Relaxed structures: Al2C

In Al2C, one Al atom in 36 was replaced by Zn, Hg or Pb. All runs used one cell of 54 atoms, in which the atoms and the lattice relaxed.

Al2C (P63/mmc), relaxed in r2SCAN:
{"group": "P6_3/mmc", "cell": {"a": 3.122, "c": 9.328}, "sites": [["Al", "4f", "1/3", "2/3", 0.1097], ["C", "2a", 0, 0, 0]]}

Al2C (P63/mmc), relaxed in PBEsol:
{"group": "P6_3/mmc", "cell": {"a": 3.111, "c": 9.347}, "sites": [["Al", "4f", "1/3", "2/3", 0.1101], ["C", "2a", 0, 0, 0]]}

Al2C (P63/mmc), relaxed in r2SCAN+SOC:
{"group": "P6_3/mmc", "cell": {"a": 3.122, "c": 9.328}, "sites": [["Al", "4f", "1/3", "2/3", 0.6097], ["C", "2a", 0, 0, 0]]}

Al2C (P63/mmc), relaxed in HSE06:
{"group": "P6_3/mmc", "cell": {"a": 3.112, "c": 9.336}, "sites": [["Al", "4f", "1/3", "2/3", 0.1097], ["C", "2a", 0, 0, 0]]}

Al2C (P63/mmc), relaxed in HSEsol+SOC:
{"group": "P6_3/mmc", "cell": {"a": 3.099, "c": 9.31}, "sites": [["Al", "4f", "1/3", "2/3", 0.1097], ["C", "2a", 0, 0, 0]]}

Zn substituting for Al in Al2C (P63/mmc), 1 in 36, relaxed in r2SCAN:
{"group": "P3m1", "cell": {"a": 9.403, "c": 9.289}, "sites": [["Al", "1a", 0, 0, 0.392], ["Al", "1b", "1/3", "2/3", 0.1102], ["Al", "1b", "1/3", "2/3", 0.3906], ["Al", "1c", "2/3", "1/3", 0.1083], ["Al", "1c", "2/3", "1/3", 0.3889], ["Al", "3d", 0.1084, 0.2167, 0.8949], ["Al", "3d", 0.1106, 0.5553, 0.6096], ["Al", "3d", 0.1111, 0.5556, 0.8914], ["Al", "3d", 0.1114, 0.2227, 0.611], ["Al", "3d", 0.4454, 0.2227, 0.6088], ["Al", "3d", 0.4465, 0.2233, 0.8889], ["Al", "6e", 0.3327, 0.0022, 0.1078], ["Al", "6e", 0.3331, 0.0001, 0.3896], ["C", "3d", 0.222, 0.444, 0.0006], ["C", "3d", 0.2221, 0.4443, 0.5], ["C", "3d", 0.2224, 0.1112, 0.5008], ["C", "3d", 0.228, 0.114, 0.9953], ["C", "3d", 0.5555, 0.1111, 0.4989], ["C", "3d", 0.5556, 0.1112, 0.9992], ["Zn", "1a", 0, 0, 0.1267]]}

Zn substituting for Al in Al2C (P63/mmc), 1 in 36, relaxed in PBEsol:
{"group": "P3m1", "cell": {"a": 9.368, "c": 9.303}, "sites": [["Al", "1a", 0, 0, 0.39], ["Al", "1b", "1/3", "2/3", 0.1107], ["Al", "1b", "1/3", "2/3", 0.3903], ["Al", "1c", "2/3", "1/3", 0.1089], ["Al", "1c", "2/3", "1/3", 0.3888], ["Al", "3d", 0.1086, 0.2172, 0.8942], ["Al", "3d", 0.1107, 0.5553, 0.6102], ["Al", "3d", 0.1111, 0.5555, 0.8911], ["Al", "3d", 0.1112, 0.2224, 0.6112], ["Al", "3d", 0.4452, 0.2226, 0.6092], ["Al", "3d", 0.4464, 0.2232, 0.8887], ["Al", "6e", 0.0001, 0.3332, 0.3893], ["Al", "6e", 0.3326, 0.002, 0.1085], ["C", "3d", 0.222, 0.444, 0.0006], ["C", "3d", 0.2221, 0.4443, 0.5003], ["C", "3d", 0.2223, 0.1112, 0.5003], ["C", "3d", 0.2274, 0.1137, 0.9958], ["C", "3d", 0.5555, 0.1111, 0.4991], ["C", "3d", 0.5556, 0.1112, 0.9994], ["Zn", "1a", 0, 0, 0.1242]]}

Zn substituting for Al in Al2C (P63/mmc), 1 in 36, relaxed in r2SCAN+SOC:
{"group": "P3m1", "cell": {"a": 9.403, "c": 9.288}, "sites": [["Al", "1a", 0, 0, 0.392], ["Al", "1b", "1/3", "2/3", 0.1102], ["Al", "1b", "1/3", "2/3", 0.3906], ["Al", "1c", "2/3", "1/3", 0.1083], ["Al", "1c", "2/3", "1/3", 0.389], ["Al", "3d", 0.1084, 0.2167, 0.8949], ["Al", "3d", 0.1106, 0.5553, 0.6096], ["Al", "3d", 0.1111, 0.5556, 0.8914], ["Al", "3d", 0.1114, 0.2227, 0.611], ["Al", "3d", 0.4454, 0.2227, 0.6088], ["Al", "3d", 0.4465, 0.2232, 0.8889], ["Al", "6e", 0.3327, 0.0022, 0.1078], ["Al", "6e", 0.3331, 0.0001, 0.3896], ["C", "3d", 0.222, 0.444, 0.0006], ["C", "3d", 0.2221, 0.4443, 0.5], ["C", "3d", 0.2224, 0.1112, 0.5008], ["C", "3d", 0.228, 0.114, 0.9953], ["C", "3d", 0.5555, 0.1111, 0.4989], ["C", "3d", 0.5556, 0.1112, 0.9992], ["Zn", "1a", 0, 0, 0.1267]]}

Zn substituting for Al in Al2C (P63/mmc), 1 in 36, relaxed in HSE06:
{"group": "P3m1", "cell": {"a": 9.375, "c": 9.299}, "sites": [["Al", "1a", 0, 0, 0.3931], ["Al", "1b", "1/3", "2/3", 0.1103], ["Al", "1b", "1/3", "2/3", 0.3904], ["Al", "1c", "2/3", "1/3", 0.1084], ["Al", "1c", "2/3", "1/3", 0.3888], ["Al", "3d", 0.1087, 0.2173, 0.8948], ["Al", "3d", 0.1107, 0.5553, 0.6096], ["Al", "3d", 0.1111, 0.5556, 0.8912], ["Al", "3d", 0.1116, 0.2232, 0.6112], ["Al", "3d", 0.4457, 0.2228, 0.6089], ["Al", "3d", 0.4466, 0.2233, 0.8888], ["Al", "6e", 0.333, 0.0022, 0.1079], ["Al", "6e", 0.3332, 0.0002, 0.3895], ["C", "3d", 0.2221, 0.4441, 0.0007], ["C", "3d", 0.2221, 0.4443, 0.4999], ["C", "3d", 0.2225, 0.1113, 0.5012], ["C", "3d", 0.2281, 0.114, 0.9951], ["C", "3d", 0.5555, 0.1111, 0.499], ["C", "3d", 0.5556, 0.1113, 0.9992], ["Zn", "1a", 0, 0, 0.1257]]}

Zn substituting for Al in Al2C (P63/mmc), 1 in 36, relaxed in HSEsol+SOC:
{"group": "P3m1", "cell": {"a": 9.333, "c": 9.27}, "sites": [["Al", "1a", 0, 0, 0.3918], ["Al", "1b", "1/3", "2/3", 0.1104], ["Al", "1b", "1/3", "2/3", 0.3905], ["Al", "1c", "2/3", "1/3", 0.1085], ["Al", "1c", "2/3", "1/3", 0.3889], ["Al", "3d", 0.1088, 0.2175, 0.8947], ["Al", "3d", 0.1107, 0.5554, 0.6098], ["Al", "3d", 0.1111, 0.5556, 0.8913], ["Al", "3d", 0.1114, 0.2229, 0.6109], ["Al", "3d", 0.4455, 0.2228, 0.609], ["Al", "3d", 0.4465, 0.2232, 0.889], ["Al", "6e", 0.3329, 0.0021, 0.1081], ["Al", "6e", 0.3333, 0.0001, 0.3896], ["C", "3d", 0.222, 0.4441, 0.0007], ["C", "3d", 0.2221, 0.4443, 0.5], ["C", "3d", 0.2224, 0.1112, 0.5008], ["C", "3d", 0.2277, 0.1139, 0.9955], ["C", "3d", 0.5555, 0.1111, 0.4991], ["C", "3d", 0.5556, 0.1113, 0.9993], ["Zn", "1a", 0, 0, 0.1241]]}

Hg substituting for Al in Al2C (P63/mmc), 1 in 36, relaxed in r2SCAN:
{"group": "P3m1", "cell": {"a": 9.428, "c": 9.341}, "sites": [["Al", "1a", 0, 0, 0.4165], ["Al", "1b", "1/3", "2/3", 0.1094], ["Al", "1b", "1/3", "2/3", 0.3892], ["Al", "1c", "2/3", "1/3", 0.1069], ["Al", "1c", "2/3", "1/3", 0.3872], ["Al", "3d", 0.1078, 0.2157, 0.8954], ["Al", "3d", 0.1103, 0.5552, 0.6077], ["Al", "3d", 0.1117, 0.5558, 0.8904], ["Al", "3d", 0.1147, 0.2295, 0.6149], ["Al", "3d", 0.4474, 0.2237, 0.6082], ["Al", "3d", 0.4498, 0.2249, 0.8862], ["Al", "6e", 0.333, 0.0011, 0.3887], ["Al", "6e", 0.3341, 0.0038, 0.1047], ["C", "3d", 0.2221, 0.4441, 0.0002], ["C", "3d", 0.2223, 0.4445, 0.4981], ["C", "3d", 0.2239, 0.112, 0.5059], ["C", "3d", 0.2329, 0.1165, 0.9879], ["C", "3d", 0.5556, 0.1111, 0.4971], ["C", "3d", 0.5557, 0.1114, 0.9976], ["Hg", "1a", 0, 0, 0.1614]]}

Hg substituting for Al in Al2C (P63/mmc), 1 in 36, relaxed in PBEsol:
{"group": "P3m1", "cell": {"a": 9.391, "c": 9.353}, "sites": [["Al", "1a", 0, 0, 0.4137], ["Al", "1b", "1/3", "2/3", 0.1098], ["Al", "1b", "1/3", "2/3", 0.3888], ["Al", "1c", "2/3", "1/3", 0.1077], ["Al", "1c", "2/3", "1/3", 0.3871], ["Al", "3d", 0.1081, 0.2162, 0.8948], ["Al", "3d", 0.1105, 0.5552, 0.6082], ["Al", "3d", 0.1116, 0.5558, 0.89], ["Al", "3d", 0.1144, 0.2289, 0.615], ["Al", "3d", 0.4473, 0.2236, 0.6087], ["Al", "3d", 0.4499, 0.2249, 0.8861], ["Al", "6e", 0.3329, 0.001, 0.3885], ["Al", "6e", 0.3339, 0.0035, 0.1056], ["C", "3d", 0.222, 0.4441, 0.0002], ["C", "3d", 0.2223, 0.4445, 0.4981], ["C", "3d", 0.2238, 0.1119, 0.5057], ["C", "3d", 0.2322, 0.1161, 0.9883], ["C", "3d", 0.5555, 0.1111, 0.4973], ["C", "3d", 0.5557, 0.1113, 0.9979], ["Hg", "1a", 0, 0, 0.1577]]}

Hg substituting for Al in Al2C (P63/mmc), 1 in 36, relaxed in r2SCAN+SOC:
{"group": "P3m1", "cell": {"a": 9.428, "c": 9.337}, "sites": [["Al", "1a", 0, 0, 0.4152], ["Al", "1b", "1/3", "2/3", 0.1094], ["Al", "1b", "1/3", "2/3", 0.3892], ["Al", "1c", "2/3", "1/3", 0.1071], ["Al", "1c", "2/3", "1/3", 0.3874], ["Al", "3d", 0.1079, 0.2158, 0.8952], ["Al", "3d", 0.1104, 0.5552, 0.6078], ["Al", "3d", 0.1117, 0.5558, 0.8905], ["Al", "3d", 0.1145, 0.2291, 0.6146], ["Al", "3d", 0.4472, 0.2236, 0.6083], ["Al", "3d", 0.4498, 0.2249, 0.8864], ["Al", "6e", 0.3331, 0.0011, 0.3887], ["Al", "6e", 0.334, 0.0037, 0.1049], ["C", "3d", 0.222, 0.4441, 0.0002], ["C", "3d", 0.2222, 0.4445, 0.4981], ["C", "3d", 0.2238, 0.1119, 0.5056], ["C", "3d", 0.2327, 0.1164, 0.9881], ["C", "3d", 0.5556, 0.1111, 0.4973], ["C", "3d", 0.5557, 0.1114, 0.9977], ["Hg", "1a", 0, 0, 0.16]]}

Hg substituting for Al in Al2C (P63/mmc), 1 in 36, relaxed in HSE06:
{"group": "P3m1", "cell": {"a": 9.398, "c": 9.345}, "sites": [["Al", "1a", 0, 0, 0.4149], ["Al", "1b", "1/3", "2/3", 0.1095], ["Al", "1b", "1/3", "2/3", 0.3891], ["Al", "1c", "2/3", "1/3", 0.1072], ["Al", "1c", "2/3", "1/3", 0.3873], ["Al", "3d", 0.1082, 0.2163, 0.8953], ["Al", "3d", 0.1104, 0.5552, 0.6078], ["Al", "3d", 0.1116, 0.5558, 0.8903], ["Al", "3d", 0.1145, 0.229, 0.6147], ["Al", "3d", 0.4474, 0.2237, 0.6084], ["Al", "3d", 0.4496, 0.2248, 0.8863], ["Al", "6e", 0.333, 0.001, 0.3888], ["Al", "6e", 0.3342, 0.0036, 0.1051], ["C", "3d", 0.2221, 0.4442, 0.0001], ["C", "3d", 0.2222, 0.4445, 0.4982], ["C", "3d", 0.2239, 0.1119, 0.5058], ["C", "3d", 0.2325, 0.1162, 0.9884], ["C", "3d", 0.5556, 0.1111, 0.4973], ["C", "3d", 0.5557, 0.1114, 0.9977], ["Hg", "1a", 0, 0, 0.1582]]}

Hg substituting for Al in Al2C (P63/mmc), 1 in 36, relaxed in HSEsol+SOC:
{"group": "P3m1", "cell": {"a": 9.354, "c": 9.314}, "sites": [["Al", "1a", 0, 0, 0.4119], ["Al", "1b", "1/3", "2/3", 0.1096], ["Al", "1b", "1/3", "2/3", 0.3892], ["Al", "1c", "2/3", "1/3", 0.1075], ["Al", "1c", "2/3", "1/3", 0.3876], ["Al", "3d", 0.1083, 0.2167, 0.8949], ["Al", "3d", 0.1105, 0.5553, 0.608], ["Al", "3d", 0.1115, 0.5557, 0.8904], ["Al", "3d", 0.1141, 0.2281, 0.6141], ["Al", "3d", 0.447, 0.2235, 0.6085], ["Al", "3d", 0.4494, 0.2247, 0.8867], ["Al", "6e", 0.3332, 0.001, 0.3888], ["Al", "6e", 0.334, 0.0034, 0.1055], ["C", "3d", 0.2221, 0.4441, 0.0002], ["C", "3d", 0.2222, 0.4444, 0.4983], ["C", "3d", 0.2237, 0.1119, 0.5051], ["C", "3d", 0.2319, 0.1159, 0.9892], ["C", "3d", 0.5556, 0.1111, 0.4977], ["C", "3d", 0.5557, 0.1114, 0.9979], ["Hg", "1a", 0, 0, 0.1553]]}

Pb substituting for Al in Al2C (P63/mmc), 1 in 36, relaxed in r2SCAN:
{"group": "P3m1", "cell": {"a": 9.401, "c": 9.384}, "sites": [["Al", "1a", 0, 0, 0.4273], ["Al", "1b", "1/3", "2/3", 0.1086], ["Al", "1b", "1/3", "2/3", 0.3882], ["Al", "1c", "2/3", "1/3", 0.1081], ["Al", "1c", "2/3", "1/3", 0.3873], ["Al", "3d", 0.1105, 0.2211, 0.8913], ["Al", "3d", 0.1111, 0.5555, 0.6076], ["Al", "3d", 0.1128, 0.5564, 0.8872], ["Al", "3d", 0.1164, 0.2328, 0.616], ["Al", "3d", 0.447, 0.2235, 0.6086], ["Al", "3d", 0.4489, 0.2244, 0.8868], ["Al", "6e", 0.0001, 0.3334, 0.3887], ["Al", "6e", 0.3372, 0.0009, 0.106], ["C", "3d", 0.2224, 0.4448, 0.9988], ["C", "3d", 0.2225, 0.445, 0.4976], ["C", "3d", 0.2236, 0.1118, 0.5049], ["C", "3d", 0.2283, 0.1141, 0.9941], ["C", "3d", 0.5555, 0.1111, 0.4972], ["C", "3d", 0.5557, 0.1114, 0.997], ["Pb", "1a", 0, 0, 0.1515]]}

Pb substituting for Al in Al2C (P63/mmc), 1 in 36, relaxed in PBEsol:
{"group": "P3m1", "cell": {"a": 9.367, "c": 9.404}, "sites": [["Al", "1a", 0, 0, 0.4261], ["Al", "1b", "1/3", "2/3", 0.1089], ["Al", "1b", "1/3", "2/3", 0.3876], ["Al", "1c", "2/3", "1/3", 0.1082], ["Al", "1c", "2/3", "1/3", 0.3867], ["Al", "3d", 0.1104, 0.2209, 0.8911], ["Al", "3d", 0.1111, 0.5556, 0.6077], ["Al", "3d", 0.1128, 0.5564, 0.8868], ["Al", "3d", 0.1162, 0.2324, 0.6165], ["Al", "3d", 0.4473, 0.2237, 0.6089], ["Al", "3d", 0.4487, 0.2244, 0.8862], ["Al", "6e", 0.333, 0, 0.3884], ["Al", "6e", 0.3373, 0.001, 0.1064], ["C", "3d", 0.2224, 0.4448, 0.9989], ["C", "3d", 0.2225, 0.445, 0.4975], ["C", "3d", 0.2238, 0.1119, 0.5054], ["C", "3d", 0.2281, 0.1141, 0.9944], ["C", "3d", 0.5555, 0.1111, 0.4971], ["C", "3d", 0.5557, 0.1114, 0.9967], ["Pb", "1a", 0, 0, 0.1513]]}

Pb substituting for Al in Al2C (P63/mmc), 1 in 36, relaxed in r2SCAN+SOC:
{"group": "P3m1", "cell": {"a": 9.401, "c": 9.382}, "sites": [["Al", "1a", 0, 0, 0.4264], ["Al", "1b", "1/3", "2/3", 0.1087], ["Al", "1b", "1/3", "2/3", 0.3882], ["Al", "1c", "2/3", "1/3", 0.1083], ["Al", "1c", "2/3", "1/3", 0.3874], ["Al", "3d", 0.1105, 0.2209, 0.8912], ["Al", "3d", 0.1111, 0.5555, 0.6076], ["Al", "3d", 0.1128, 0.5564, 0.8874], ["Al", "3d", 0.1163, 0.2325, 0.6158], ["Al", "3d", 0.4469, 0.2234, 0.6086], ["Al", "3d", 0.4491, 0.2246, 0.8868], ["Al", "6e", 0.0001, 0.3334, 0.3887], ["Al", "6e", 0.3371, 0.001, 0.106], ["C", "3d", 0.2224, 0.4447, 0.9989], ["C", "3d", 0.2225, 0.445, 0.4977], ["C", "3d", 0.2235, 0.1118, 0.5047], ["C", "3d", 0.2282, 0.1141, 0.9941], ["C", "3d", 0.5555, 0.1111, 0.4973], ["C", "3d", 0.5557, 0.1114, 0.997], ["Pb", "1a", 0, 0, 0.1517]]}

Pb substituting for Al in Al2C (P63/mmc), 1 in 36, relaxed in HSE06:
{"group": "P3m1", "cell": {"a": 9.372, "c": 9.387}, "sites": [["Al", "1a", 0, 0, 0.4255], ["Al", "1b", "1/3", "2/3", 0.1086], ["Al", "1b", "1/3", "2/3", 0.3882], ["Al", "1c", "2/3", "1/3", 0.1082], ["Al", "1c", "2/3", "1/3", 0.3873], ["Al", "3d", 0.1106, 0.2213, 0.8911], ["Al", "3d", 0.1111, 0.5555, 0.6077], ["Al", "3d", 0.1126, 0.5563, 0.8871], ["Al", "3d", 0.116, 0.232, 0.6159], ["Al", "3d", 0.4469, 0.2234, 0.6087], ["Al", "3d", 0.4485, 0.2242, 0.8868], ["Al", "6e", 0.0002, 0.3333, 0.3887], ["Al", "6e", 0.3373, 0.0008, 0.1063], ["C", "3d", 0.2224, 0.4448, 0.9988], ["C", "3d", 0.2225, 0.4449, 0.4978], ["C", "3d", 0.2235, 0.1117, 0.5047], ["C", "3d", 0.2277, 0.1138, 0.9948], ["C", "3d", 0.5555, 0.1111, 0.4973], ["C", "3d", 0.5557, 0.1114, 0.997], ["Pb", "1a", 0, 0, 0.1498]]}

Pb substituting for Al in Al2C (P63/mmc), 1 in 36, relaxed in HSEsol+SOC:
{"group": "P3m1", "cell": {"a": 9.329, "c": 9.358}, "sites": [["Al", "1a", 0, 0, 0.4234], ["Al", "1b", "1/3", "2/3", 0.1087], ["Al", "1b", "1/3", "2/3", 0.3882], ["Al", "1c", "2/3", "1/3", 0.1083], ["Al", "1c", "2/3", "1/3", 0.3875], ["Al", "3d", 0.1106, 0.2213, 0.8909], ["Al", "3d", 0.1112, 0.5556, 0.6078], ["Al", "3d", 0.1126, 0.5563, 0.8873], ["Al", "3d", 0.1156, 0.2313, 0.6154], ["Al", "3d", 0.4467, 0.2234, 0.6087], ["Al", "3d", 0.4485, 0.2243, 0.8869], ["Al", "6e", 0.0002, 0.3334, 0.3887], ["Al", "6e", 0.3372, 0.0008, 0.1065], ["C", "3d", 0.2224, 0.4447, 0.9989], ["C", "3d", 0.2225, 0.4449, 0.4979], ["C", "3d", 0.2234, 0.1117, 0.5042], ["C", "3d", 0.2273, 0.1136, 0.9952], ["C", "3d", 0.5555, 0.1111, 0.4975], ["C", "3d", 0.5557, 0.1114, 0.997], ["Pb", "1a", 0, 0, 0.1492]]}
